Relaxed structures: PtPb

Biaxial strain was applied to PtPb in the (10-10) plane. Positive strain is tensile. The atoms and the rest of the lattice relaxed, so that the only stress is the imposed one.

PtPb (P63/mmc), relaxed in PBEsol (Quantum ESPRESSO):
{"group": "P6_3/mmc", "cell": {"a": 4.293, "c": 5.465}, "sites": [["Pb", "2c", "1/3", "2/3", 0.25], ["Pt", "2a", 0, 0, 0]]}

PtPb (P63/mmc), -1% biaxial strain in the (10-10) plane, relaxed in PBEsol (Quantum ESPRESSO):
{"group": "Cmcm", "cell": {"a": 4.25, "b": 7.526, "c": 5.411}, "sites": [["Pb", "4c", 0, 0.3305, 0.75], ["Pt", "4a", 0, 0, 0]]}

PtPb (P63/mmc), -0.5% biaxial strain in the (10-10) plane, relaxed in PBEsol (Quantum ESPRESSO):
{"group": "Cmcm", "cell": {"a": 4.271, "b": 7.481, "c": 5.438}, "sites": [["Pb", "4c", 0, 0.3319, 0.75], ["Pt", "4a", 0, 0, 0]]}

PtPb (P63/mmc), +0.5% biaxial strain in the (10-10) plane, relaxed in PBEsol (Quantum ESPRESSO):
{"group": "Cmcm", "cell": {"a": 4.314, "b": 7.389, "c": 5.493}, "sites": [["Pb", "4c", 0, 0.3349, 0.75], ["Pt", "4a", 0, 0, 0]]}

PtPb (P63/mmc), +1% biaxial strain in the (10-10) plane, relaxed in PBEsol (Quantum ESPRESSO):
{"group": "Cmcm", "cell": {"a": 4.336, "b": 7.341, "c": 5.52}, "sites": [["Pb", "4c", 0, 0.3364, 0.75], ["Pt", "4a", 0, 0, 0]]}

PtPb (P63/mmc), +1% biaxial strain in the (10-10) plane, other dimensions held, relaxed in PBEsol (Quantum ESPRESSO):
{"group": "Cmcm", "cell": {"a": 4.336, "b": 7.435, "c": 5.52}, "sites": [["Pb", "4c", 0, 0.3346, 0.75], ["Pt", "4a", 0, 0, 0]]}
